Ge3Sb2SeTe5 (R3m)

The starting structure is that of Ge3Sb2Te6 (R3m), with 1/6 of the Te replaced by Se in one ordered arrangement.

Our DFT code relaxed the cell in r2SCAN+rVV10, with our DFT code's soft PAW datasets, plane waves to 500 eV, Gaussian smearing of 0.1 eV. That geometry also served for the hybrid HSE06 (our DFT code). A copy was also relaxed with rVV10 (our DFT code).

Computing times, on virtual CPUs of a shared AMD EPYC server
Method | k-points | One run
r2SCAN+rVV10 (our DFT code) | 8×8×8 | 3 min on 2 CPUs
rVV10 (our DFT code) | 8×8×8 | 2.4 min on 2 CPUs
r2SCAN+rVV10 (VASP) | 8×8×8 | not given
HSE06 (our DFT code) | 8×8×8 | 2.3 min on 16 CPUs
HSE03 (our DFT code) | 8×8×8 | 2 min on 16 CPUs
One run is the wall time to compute the 11-atom cell from scratch, at fixed geometry with those k-points, plus any analysis of its bands, orbitals and charges, which differs between methods.

HSE06 tends to make a metal's bands too wide and its moments too large, so a GGA is often nearer to measurement. The density of states is a broadened average over interpolated bands, and can be 20% or more from the value at the Fermi level itself.

Property | Method and value
Formation energy (eV/atom) | r2SCAN+rVV10 gives −0.073, rVV10 gives −0.110
Volume per atom (Å³) | r2SCAN+rVV10 gives 28.72, rVV10 gives 30.65
Bulk modulus (GPa) | rVV10 gives 33
Density of states within 0.4 eV of E_F (states/eV per atom) | r2SCAN+rVV10 gives 0.27, HSE06 gives 0.23, rVV10 gives 0.28
Shear modulus (GPa) | rVV10 gives 18
Highest phonon at Γ (cm⁻¹) | r2SCAN+rVV10 gives 200, rVV10 gives 184

It has no band gap in r2SCAN+rVV10. It has none in HSE06 or HSE03 either.

At 0 K, r2SCAN+rVV10 finds no imaginary vibration at the zone centre.

The crystal is trigonal (R3m). Its primitive cell in fractional coordinates:
a, b, c = 4.154, 4.154, 21.281 Å; α, β, γ = 90°, 95.6°, 120°
Ge 0.9142 0.4571 0.3713
Ge 0.4648 0.7324 0.1972
Ge 0.2922 0.6461 0.9383
Se 0.9953 0.9977 0.993
Sb 0.8345 0.9172 0.7517
Sb 0.372 0.186 0.558
Te 0.103 0.5515 0.6544
Te 0.5568 0.2784 0.8353
Te 0.2024 0.1012 0.3035
Te 0.6492 0.8246 0.4737
Te 0.7537 0.3768 0.1305